Relaxed structures from a DFT study of Br on Ge's site in Ge (Fd-3m)

They can include metastable forms and reference structures, such as a clean host or a free molecule. Learned potentials proposed many of the starting structures, and made any amorphous part.

A periodic cell (BrGe53, charge +1), relaxed in DD-RSH-CAM:
54
Lattice="8.5147 -8.5147 0 8.5147 0 8.5147 0 -8.5147 8.5147" pbc="T T T"
Ge 4.963 -3.538 2.157
Ge 7.605 -6.164 2.3
Ge 2.299 -0.871 2.261
Ge 9.213 -10.66 3.574
Ge 6.353 -7.806 3.584
Ge 3.536 -4.969 3.554
Ge 7.806 -9.217 4.971
Ge 4.946 -6.367 4.985
Ge 10.634 -6.39 4.972
Ge 2.137 -3.554 4.976
Ge 7.787 -3.522 4.981
Ge 4.978 -0.716 4.971
Ge 9.169 -13.458 6.364
Ge 6.38 -10.635 6.388
Ge 12.061 -10.634 6.392
Ge 3.554 -7.849 6.376
Ge 9.216 -7.799 6.396
Ge 6.381 -4.956 6.398
Ge 7.686 -0.821 7.647
Ge 2.234 -6.261 7.665
Ge 7.793 -12.041 7.808
Ge 4.976 -9.227 7.814
Ge 10.639 -9.218 7.793
Ge 7.799 -6.379 7.797
Ge 13.464 -6.383 7.809
Ge 10.646 -3.562 7.812
Ge 4.959 -3.54 7.803
Ge 6.338 -13.435 9.211
Ge 3.576 -10.674 9.218
Ge 9.22 -10.627 9.221
Ge 6.386 -7.793 9.225
Ge 12.046 -7.802 9.225
Ge 9.214 -4.968 9.226
Br 9.189 -16.263 9.273
Ge 12.065 -13.463 9.275
Ge 14.887 -10.641 9.265
Ge 10.623 -12.037 10.647
Ge 7.797 -9.219 10.626
Ge 13.461 -9.204 10.646
Ge 4.974 -6.392 10.649
Ge 10.642 -6.374 10.63
Ge 7.81 -3.552 10.645
Ge 9.219 -7.798 12.038
Ge 12.082 -16.31 12.09
Ge 14.887 -13.465 12.07
Ge 9.233 -13.44 12.105
Ge 6.395 -10.626 12.064
Ge 12.063 -10.641 12.075
Ge 10.63 -9.214 13.446
Ge 7.8 -6.384 13.44
Ge 13.473 -12.057 13.489
Ge 14.883 -16.276 14.878
Ge 12.058 -13.482 14.903
Ge 9.267 -10.655 14.887

A periodic cell (BrGe53, net moment 1 μB), relaxed in DD-RSH-CAM:
54
Lattice="8.5147 -8.5147 0 8.5147 0 8.5147 0 -8.5147 8.5147" pbc="T T T"
Br 8.743 -8.285 1.307
Ge 4.992 -3.506 2.121
Ge 7.611 -6.143 2.299
Ge 2.355 -0.897 2.305
Ge 3.563 -4.936 3.541
Ge 9.232 -10.69 3.585
Ge 6.331 -7.778 3.578
Ge 7.832 -9.181 4.924
Ge 10.661 -6.35 4.945
Ge 4.925 -6.372 4.983
Ge 2.127 -3.579 4.99
Ge 7.82 -3.498 4.968
Ge 4.997 -0.675 4.971
Ge 6.414 -10.601 6.353
Ge 12.076 -10.632 6.364
Ge 9.242 -7.771 6.368
Ge 3.499 -7.713 6.448
Ge 6.381 -4.938 6.362
Ge 9.299 -13.517 6.454
Ge 7.673 -0.831 7.644
Ge 7.859 -12.016 7.744
Ge 4.997 -9.155 7.741
Ge 10.661 -9.2 7.768
Ge 7.811 -6.352 7.767
Ge 13.495 -6.347 7.789
Ge 4.92 -3.58 7.785
Ge 10.667 -3.523 7.786
Ge 1.924 -6.577 7.943
Ge 11.976 -13.55 9.125
Ge 6.396 -13.39 9.166
Ge 14.844 -10.686 9.185
Ge 3.622 -10.618 9.163
Ge 9.242 -10.607 9.211
Ge 6.405 -7.772 9.211
Ge 12.07 -7.773 9.199
Ge 9.24 -4.944 9.2
Ge 10.688 -12.039 10.573
Ge 7.829 -9.184 10.622
Ge 13.493 -9.195 10.596
Ge 10.664 -6.35 10.618
Ge 4.973 -6.325 10.573
Ge 7.816 -3.525 10.599
Ge 14.918 -13.46 12.036
Ge 12.073 -10.61 12.031
Ge 12.125 -16.252 12.056
Ge 9.275 -13.4 12.056
Ge 6.413 -10.596 12.059
Ge 9.248 -7.768 12.052
Ge 13.508 -12.021 13.437
Ge 10.706 -9.155 13.453
Ge 7.862 -6.311 13.456
Ge 14.936 -16.232 14.867
Ge 12.094 -13.438 14.876
Ge 9.299 -10.596 14.863

A periodic cell (BrGe53, charge -1), relaxed in DD-RSH-CAM:
54
Lattice="8.5147 -8.5147 0 8.5147 0 8.5147 0 -8.5147 8.5147" pbc="T T T"
Br 9.248 -7.782 2.102
Ge 4.966 -3.548 2.124
Ge 7.482 -6.062 2.391
Ge 2.452 -1.032 2.391
Ge 3.532 -4.981 3.537
Ge 9.224 -10.771 3.603
Ge 6.257 -7.803 3.6
Ge 7.822 -9.207 4.905
Ge 10.628 -6.402 4.901
Ge 4.883 -6.378 5.026
Ge 2.136 -3.632 5.029
Ge 7.796 -3.46 5.031
Ge 5.054 -0.718 5.028
Ge 6.388 -10.644 6.302
Ge 9.22 -13.593 6.398
Ge 12.096 -10.676 6.391
Ge 3.437 -7.812 6.391
Ge 9.226 -7.803 6.359
Ge 6.352 -4.933 6.391
Ge 7.829 -12.053 7.712
Ge 4.976 -9.203 7.71
Ge 13.475 -6.405 7.712
Ge 10.622 -3.554 7.714
Ge 10.655 -9.231 7.754
Ge 7.797 -6.376 7.754
Ge 1.724 -6.795 7.865
Ge 4.966 -3.548 7.886
Ge 11.885 -13.661 9.018
Ge 15.081 -10.46 9.015
Ge 6.325 -13.417 9.119
Ge 3.612 -10.705 9.118
Ge 9.22 -10.647 9.181
Ge 6.382 -7.812 9.18
Ge 12.069 -7.795 9.182
Ge 9.232 -4.96 9.183
Ge 10.649 -12.12 10.522
Ge 13.538 -9.228 10.524
Ge 4.912 -6.381 10.523
Ge 7.8 -3.488 10.523
Ge 7.81 -9.22 10.595
Ge 10.638 -6.39 10.596
Ge 14.881 -13.46 11.924
Ge 12.083 -10.664 11.924
Ge 9.224 -7.806 12.036
Ge 12.197 -16.322 12.117
Ge 9.223 -13.348 12.12
Ge 6.402 -10.628 12.05
Ge 13.481 -12.063 13.376
Ge 10.682 -9.269 13.375
Ge 7.763 -6.345 13.375
Ge 12.06 -13.481 14.819
Ge 15.012 -16.318 14.913
Ge 9.223 -10.53 14.918
Ge 8.213 -8.811 16.384

A periodic cell (BrGe53, charge -2, net moment 1 μB), relaxed in DD-RSH-CAM:
54
Lattice="8.5147 -8.5147 0 8.5147 0 8.5147 0 -8.5147 8.5147" pbc="T T T"
Br 9.249 -7.786 2.137
Ge 4.968 -3.545 2.096
Ge 7.472 -6.046 2.376
Ge 2.472 -1.05 2.381
Ge 3.544 -4.971 3.538
Ge 9.236 -10.774 3.598
Ge 6.257 -7.79 3.593
Ge 7.822 -9.206 4.876
Ge 10.63 -6.402 4.876
Ge 4.88 -6.391 5.028
Ge 2.123 -3.637 5.032
Ge 7.81 -3.454 5.039
Ge 5.063 -0.706 5.038
Ge 6.398 -10.634 6.297
Ge 9.227 -7.804 6.344
Ge 9.249 -13.61 6.415
Ge 12.099 -10.681 6.387
Ge 3.421 -7.783 6.409
Ge 6.349 -4.932 6.386
Ge 7.834 -12.06 7.7
Ge 4.969 -9.199 7.698
Ge 10.655 -9.231 7.749
Ge 7.799 -6.377 7.749
Ge 13.484 -6.406 7.703
Ge 10.619 -3.547 7.704
Ge 1.722 -6.796 7.932
Ge 4.964 -3.552 7.893
Ge 8.221 -0.292 7.949
Ge 11.888 -13.658 9.011
Ge 15.076 -10.468 9.004
Ge 6.338 -13.425 9.109
Ge 3.602 -10.693 9.107
Ge 9.219 -10.649 9.179
Ge 6.38 -7.814 9.178
Ge 12.072 -7.794 9.18
Ge 9.233 -4.959 9.181
Ge 10.651 -12.122 10.528
Ge 13.541 -9.23 10.527
Ge 4.91 -6.381 10.528
Ge 7.798 -3.488 10.527
Ge 7.805 -9.226 10.599
Ge 10.645 -6.385 10.6
Ge 14.888 -13.468 11.934
Ge 12.078 -10.657 11.934
Ge 9.225 -7.806 12.038
Ge 12.202 -16.337 12.117
Ge 9.212 -13.346 12.119
Ge 6.393 -10.637 12.055
Ge 13.482 -12.063 13.382
Ge 10.675 -9.263 13.398
Ge 7.77 -6.353 13.398
Ge 12.053 -13.489 14.815
Ge 15.033 -16.344 14.939
Ge 9.197 -10.511 14.942

A periodic cell (BrGe53, charge -3), relaxed in DD-RSH-CAM:
54
Lattice="8.5147 -8.5147 0 8.5147 0 8.5147 0 -8.5147 8.5147" pbc="T T T"
Ge 2.212 -0.784 1.932
Br 8.973 -7.496 2.171
Ge 5.157 -3.742 2.188
Ge 7.147 -5.718 2.629
Ge 9.305 -10.634 3.473
Ge 6.202 -7.772 3.637
Ge 3.548 -5 3.59
Ge 7.827 -9.191 4.836
Ge 10.617 -6.408 4.84
Ge 2.107 -3.556 4.954
Ge 4.989 -0.69 4.957
Ge 4.816 -6.443 5.13
Ge 7.855 -3.397 5.141
Ge 6.418 -10.617 6.273
Ge 9.213 -7.792 6.336
Ge 9.311 -13.602 6.374
Ge 12.1 -10.678 6.373
Ge 6.347 -4.936 6.401
Ge 3.407 -7.849 6.518
Ge 7.872 -12.051 7.634
Ge 13.482 -6.445 7.635
Ge 10.65 -9.225 7.736
Ge 4.958 -9.299 7.764
Ge 7.794 -6.381 7.775
Ge 10.71 -3.546 7.762
Ge 4.961 -3.55 7.897
Ge 1.713 -6.788 7.987
Ge 8.218 -0.277 8.012
Ge 11.898 -13.652 9.023
Ge 6.44 -13.523 8.973
Ge 15.07 -10.476 9.016
Ge 9.219 -10.652 9.172
Ge 6.364 -7.831 9.184
Ge 12.076 -7.79 9.171
Ge 9.243 -4.95 9.185
Ge 3.698 -10.806 9.289
Ge 10.646 -12.122 10.535
Ge 13.542 -9.223 10.534
Ge 4.896 -6.396 10.55
Ge 7.812 -3.474 10.546
Ge 7.8 -9.238 10.61
Ge 10.652 -6.383 10.611
Ge 14.903 -13.481 11.92
Ge 12.062 -16.404 11.997
Ge 12.077 -10.655 11.951
Ge 9.235 -7.819 12.048
Ge 6.419 -10.654 12.103
Ge 9.197 -13.292 12.167
Ge 13.499 -12.077 13.379
Ge 10.676 -9.27 13.437
Ge 7.779 -6.361 13.407
Ge 12.042 -13.511 14.79
Ge 15.028 -16.407 14.898
Ge 9.253 -10.499 15.053

A periodic cell (BrGe53, charge +3), relaxed in DD-RSH-CAM:
54
Lattice="8.5147 -8.5147 0 8.5147 0 8.5147 0 -8.5147 8.5147" pbc="T T T"
Ge 4.966 -3.54 2.135
Ge 7.616 -6.208 2.332
Ge 2.314 -0.893 2.336
Ge 3.542 -4.971 3.527
Ge 9.144 -10.665 3.572
Ge 6.359 -7.889 3.576
Ge 4.983 -6.356 4.94
Ge 7.784 -3.554 4.942
Ge 2.156 -3.531 4.936
Ge 4.955 -0.732 4.939
Ge 7.803 -9.229 5.016
Ge 10.644 -6.384 5.01
Ge 9.185 -13.443 6.341
Ge 3.59 -7.852 6.345
Ge 6.38 -10.658 6.413
Ge 12.054 -10.63 6.384
Ge 9.226 -7.805 6.404
Ge 6.401 -4.974 6.386
Ge 2.333 -6.187 7.619
Ge 7.601 -0.907 7.627
Ge 7.828 -12.043 7.815
Ge 5 -9.204 7.813
Ge 10.643 -9.223 7.792
Ge 7.811 -6.386 7.793
Ge 13.455 -6.405 7.816
Ge 10.625 -3.57 7.815
Ge 4.971 -3.543 7.762
Br 9.226 -16.29 9.032
Ge 6.361 -13.457 9.175
Ge 3.569 -10.657 9.171
Ge 9.231 -10.621 9.224
Ge 6.415 -7.798 9.225
Ge 12.038 -7.811 9.226
Ge 9.22 -4.987 9.226
Ge 12.106 -13.443 9.308
Ge 14.863 -10.68 9.316
Ge 10.642 -12.016 10.636
Ge 7.811 -9.223 10.627
Ge 13.424 -9.226 10.642
Ge 5.021 -6.387 10.638
Ge 10.643 -6.386 10.628
Ge 7.805 -3.601 10.641
Ge 6.395 -10.632 12.044
Ge 9.225 -7.803 12.035
Ge 12.087 -16.241 12.086
Ge 9.299 -13.456 12.088
Ge 14.895 -13.477 12.105
Ge 12.065 -10.656 12.104
Ge 10.627 -9.205 13.448
Ge 13.48 -12.066 13.507
Ge 7.824 -6.405 13.451
Ge 14.863 -16.275 14.86
Ge 12.068 -13.475 14.928
Ge 9.271 -10.674 14.863

A periodic cell (BrGe53, charge +1), relaxed in HSE06:
54
Lattice="8.5147 -8.5147 0 8.5147 0 8.5147 0 -8.5147 8.5147" pbc="T T T"
Ge 4.978 -3.55 2.153
Ge 7.636 -6.203 2.267
Ge 2.341 -0.917 2.29
Ge 9.224 -10.679 3.582
Ge 6.372 -7.812 3.573
Ge 3.549 -4.979 3.552
Ge 7.816 -9.225 4.967
Ge 4.963 -6.379 4.976
Ge 10.642 -6.399 4.965
Ge 2.149 -3.571 4.983
Ge 7.799 -3.541 4.973
Ge 4.99 -0.728 4.979
Ge 9.181 -13.475 6.376
Ge 6.39 -10.647 6.386
Ge 12.072 -10.648 6.399
Ge 3.568 -7.854 6.37
Ge 9.231 -7.812 6.394
Ge 6.395 -4.971 6.396
Ge 7.691 -0.846 7.645
Ge 2.256 -6.272 7.661
Ge 7.8 -12.053 7.813
Ge 4.985 -9.235 7.812
Ge 10.649 -9.231 7.799
Ge 7.811 -6.394 7.797
Ge 13.475 -6.386 7.81
Ge 4.973 -3.557 7.8
Ge 10.654 -3.57 7.807
Ge 6.354 -13.454 9.219
Ge 3.591 -10.692 9.214
Ge 9.231 -10.643 9.226
Ge 6.401 -7.811 9.226
Ge 12.065 -7.814 9.226
Ge 9.229 -4.98 9.225
Br 9.239 -16.373 9.262
Ge 12.081 -13.477 9.274
Ge 14.898 -10.663 9.266
Ge 10.633 -12.059 10.647
Ge 7.808 -9.235 10.633
Ge 13.479 -9.219 10.646
Ge 4.985 -6.411 10.647
Ge 10.653 -6.39 10.631
Ge 7.823 -3.569 10.646
Ge 9.23 -7.812 12.044
Ge 12.098 -16.323 12.099
Ge 9.233 -13.463 12.094
Ge 14.899 -13.485 12.071
Ge 12.074 -10.657 12.067
Ge 6.401 -10.64 12.071
Ge 10.644 -9.231 13.448
Ge 13.485 -12.07 13.485
Ge 7.811 -6.401 13.45
Ge 14.892 -16.289 14.891
Ge 12.065 -13.494 14.9
Ge 9.272 -10.671 14.881

A periodic cell (BrGe53, charge +1), relaxed in DD-RSH-CAM:
54
Lattice="8.5147 -8.5147 0 8.5147 0 8.5147 0 -8.5147 8.5147" pbc="T T T"
Ge 4.978 -3.551 2.152
Ge 7.641 -6.209 2.264
Ge 2.336 -0.914 2.289
Ge 9.221 -10.679 3.582
Ge 6.373 -7.815 3.572
Ge 3.548 -4.979 3.552
Ge 7.815 -9.225 4.968
Ge 4.962 -6.381 4.977
Ge 10.642 -6.399 4.965
Ge 2.147 -3.572 4.984
Ge 7.801 -3.54 4.974
Ge 4.99 -0.726 4.98
Ge 9.178 -13.479 6.378
Ge 6.39 -10.646 6.387
Ge 12.072 -10.649 6.399
Ge 3.564 -7.855 6.371
Ge 9.231 -7.812 6.394
Ge 6.394 -4.971 6.396
Ge 2.252 -6.274 7.665
Ge 7.694 -0.843 7.65
Ge 7.801 -12.052 7.813
Ge 4.985 -9.234 7.812
Ge 10.649 -9.231 7.798
Ge 7.811 -6.394 7.796
Ge 13.474 -6.387 7.81
Ge 4.973 -3.557 7.803
Ge 10.653 -3.57 7.807
Ge 6.357 -13.456 9.216
Ge 3.589 -10.689 9.211
Ge 9.232 -10.642 9.226
Ge 6.401 -7.81 9.226
Ge 12.064 -7.815 9.225
Ge 9.228 -4.981 9.224
Br 9.24 -16.372 9.261
Ge 12.079 -13.48 9.275
Ge 14.899 -10.661 9.268
Ge 10.633 -12.058 10.646
Ge 7.807 -9.236 10.632
Ge 13.478 -9.22 10.646
Ge 4.986 -6.411 10.647
Ge 10.654 -6.39 10.63
Ge 7.822 -3.571 10.646
Ge 9.23 -7.812 12.041
Ge 12.097 -16.32 12.098
Ge 9.236 -13.464 12.092
Ge 14.898 -13.485 12.072
Ge 12.074 -10.658 12.068
Ge 6.401 -10.64 12.071
Ge 10.644 -9.23 13.445
Ge 7.812 -6.402 13.448
Ge 13.485 -12.071 13.487
Ge 14.896 -16.287 14.893
Ge 12.065 -13.494 14.901
Ge 9.273 -10.667 14.883

A periodic cell (BrGe53, charge +2, atomic moments summing to 0.5 μB), relaxed in r2SCAN:
54
Lattice="8.5147 -8.5147 0 8.5147 0 8.5147 0 -8.5147 8.5147" pbc="T T T"
Ge 4.974 -3.547 2.144
Ge 7.613 -6.186 2.31
Ge 2.328 -0.902 2.31
Ge 3.542 -4.972 3.539
Ge 9.188 -10.663 3.573
Ge 6.363 -7.835 3.579
Ge 7.809 -9.219 4.988
Ge 4.968 -6.363 4.962
Ge 10.643 -6.388 4.985
Ge 2.148 -3.545 4.956
Ge 7.79 -3.545 4.963
Ge 4.968 -0.728 4.96
Ge 9.181 -13.444 6.349
Ge 6.384 -10.64 6.397
Ge 12.06 -10.638 6.389
Ge 3.579 -7.837 6.36
Ge 9.229 -7.803 6.4
Ge 6.394 -4.967 6.394
Ge 2.297 -6.206 7.628
Ge 7.623 -0.884 7.618
Ge 7.809 -12.041 7.809
Ge 4.986 -9.216 7.813
Ge 10.645 -9.226 7.795
Ge 7.807 -6.387 7.796
Ge 13.463 -6.39 7.812
Ge 10.641 -3.563 7.815
Ge 4.968 -3.545 7.784
Br 9.216 -16.291 9.05
Ge 6.361 -13.452 9.196
Ge 3.581 -10.669 9.201
Ge 9.23 -10.629 9.225
Ge 6.402 -7.8 9.227
Ge 12.05 -7.808 9.223
Ge 9.221 -4.977 9.224
Ge 12.091 -13.454 9.3
Ge 14.88 -10.662 9.302
Ge 10.637 -12.03 10.648
Ge 7.806 -9.225 10.63
Ge 13.451 -9.213 10.649
Ge 4.999 -6.394 10.648
Ge 10.644 -6.385 10.628
Ge 7.814 -3.576 10.647
Ge 9.225 -7.803 12.043
Ge 12.091 -16.284 12.091
Ge 9.263 -13.453 12.093
Ge 14.897 -13.473 12.089
Ge 6.398 -10.633 12.058
Ge 12.068 -10.644 12.092
Ge 13.482 -12.061 13.497
Ge 10.634 -9.209 13.457
Ge 7.815 -6.395 13.451
Ge 14.87 -16.274 14.868
Ge 12.065 -13.476 14.913
Ge 9.27 -10.668 14.876

A periodic cell (BrGe53, atomic moments summing to 0.5 μB), relaxed in r2SCAN:
54
Lattice="8.5147 -8.5147 0 8.5147 0 8.5147 0 -8.5147 8.5147" pbc="T T T"
Ge 4.947 -3.586 2.121
Ge 7.569 -6.185 2.308
Ge 2.336 -0.962 2.303
Ge 9.178 -10.723 3.544
Ge 6.326 -7.868 3.544
Ge 3.525 -5.01 3.545
Ge 7.787 -9.262 4.948
Ge 10.616 -6.429 4.921
Ge 4.937 -6.419 4.976
Ge 2.116 -3.596 4.973
Ge 7.807 -3.518 4.985
Ge 5.009 -0.724 4.978
Ge 9.149 -13.528 6.348
Ge 6.352 -10.688 6.359
Ge 12.07 -10.667 6.363
Ge 3.516 -7.895 6.353
Ge 9.208 -7.837 6.366
Ge 6.378 -4.977 6.365
Ge 2.273 -6.254 7.638
Ge 13.449 -6.452 7.742
Ge 10.594 -3.596 7.747
Ge 7.778 -12.087 7.787
Ge 4.955 -9.266 7.792
Ge 10.635 -9.257 7.769
Ge 7.789 -6.411 7.771
Ge 5.015 -3.515 7.78
Ge 7.986 -0.544 7.916
Ge 14.979 -10.581 9.131
Ge 6.307 -13.504 9.164
Ge 12.126 -13.431 9.181
Ge 3.542 -10.739 9.169
Ge 9.21 -10.668 9.2
Ge 6.377 -7.835 9.201
Ge 12.043 -7.837 9.21
Ge 9.207 -5.002 9.211
Br 9.694 -15.851 9.81
Ge 10.635 -12.085 10.602
Ge 7.787 -9.258 10.618
Ge 13.475 -9.281 10.578
Ge 4.956 -6.413 10.599
Ge 10.62 -6.425 10.625
Ge 7.763 -3.571 10.578
Ge 14.891 -13.515 12.032
Ge 12.045 -10.662 12.037
Ge 12.118 -16.35 12.092
Ge 9.213 -13.436 12.097
Ge 6.375 -10.672 12.055
Ge 9.202 -7.843 12.054
Ge 13.453 -12.107 13.436
Ge 10.586 -9.301 13.461
Ge 7.741 -6.457 13.456
Ge 12.032 -13.525 14.866
Ge 14.938 -16.411 14.957
Ge 9.15 -10.623 14.964
